Relaxed structures: GaN

Shear strain was applied to GaN between [0001] and [11-20]. The strain is the decrease of the right angle between them, in hundredths of a radian. Only the atoms relaxed in the strained cells.

GaN (P63mc), +1.8% shear strain between [0001] and [11-20], relaxed in PBE (VASP):
{"group": "Cc", "cell": {"a": 3.219, "b": 5.575, "c": 5.245, "beta": 91.03}, "sites": [["Ga", "4a", 0.4989, 0.1667, 0.5014], ["N", "4a", 0.0011, 0.3334, 0.6246]]}

GaN (P63mc), +3.6% shear strain between [0001] and [11-20], relaxed in PBE (VASP):
{"group": "Cc", "cell": {"a": 3.219, "b": 5.575, "c": 5.245, "beta": 92.06}, "sites": [["Ga", "4a", 0.4978, 0.1667, 0.5013], ["N", "4a", 0.0022, 0.3335, 0.6247]]}

GaN (P63mc), +5.4% shear strain between [0001] and [11-20], relaxed in PBE (VASP):
{"group": "Cc", "cell": {"a": 3.22, "b": 5.575, "c": 5.246, "beta": 93.09}, "sites": [["Ga", "4a", 0.4967, 0.1667, 0.5013], ["N", "4a", 0.0033, 0.3337, 0.6247]]}
